Computed properties of In2B2Al3As7 (R3m)

In2B2Al3As7 was derived from In2Ga2Al3As7 (R3m; itself made from AlAs by substitution) by replacing Ga by B.

We optimised the atoms and lattice with plane-wave r2SCAN in VASP, keeping the symmetry. For comparison we relaxed it with PBEsol (VASP) and the machine-learned potential PET-OMat-S.

Computing times, on virtual CPUs of a shared Intel Xeon server
Method | k-points | One run
r2SCAN (VASP) | 8×8×8 | 4.3 min on 12 CPUs
PBEsol (VASP) | 8×8×8 | 3.6 min on 6 CPUs
PET-OMat-S | n/a | under 1 s on 1 CPU
One run is the wall time to compute the 14-atom cell from scratch, at fixed geometry with those k-points, plus any analysis of its bands, orbitals and charges, which differs between methods.

The crystal is trigonal (R3m). Its primitive cell in fractional coordinates:
a, b, c = 3.935, 3.935, 22.928 Å; α, β, γ = 94.92°, 94.92°, 60°
Al 0.0028 0.0028 0.0083
Al 0.8603 0.8603 0.581
Al 0.4243 0.4243 0.273
B 0.5723 0.5723 0.717
B 0.7147 0.7147 0.1441
As 0.3236 0.3236 0.9709
As 0.6023 0.6023 0.807
As 0.8963 0.8963 0.689
As 0.1812 0.1812 0.5437
As 0.4598 0.4598 0.3793
As 0.7451 0.7451 0.2352
As 0.0387 0.0387 0.116
In 0.2855 0.2855 0.8565
In 0.143 0.143 0.4291

Al has 4 As at 2.43 to 2.46 Å; In has 4 As at 2.54 to 2.62 Å; B has 4 As at 2.05 to 2.36 Å.

Property | r2SCAN | PBEsol | PET-OMat-S
Formation energy (eV/atom) | −0.163 | −0.011 | −0.041
Volume per atom (Å³) | 21.86 | 21.70 | 22.44
Bulk modulus (GPa) | n/a | n/a | 66

It has no band gap in r2SCAN.

At 0 K, PET-OMat-S finds no imaginary vibration in a supercell of 56 atoms.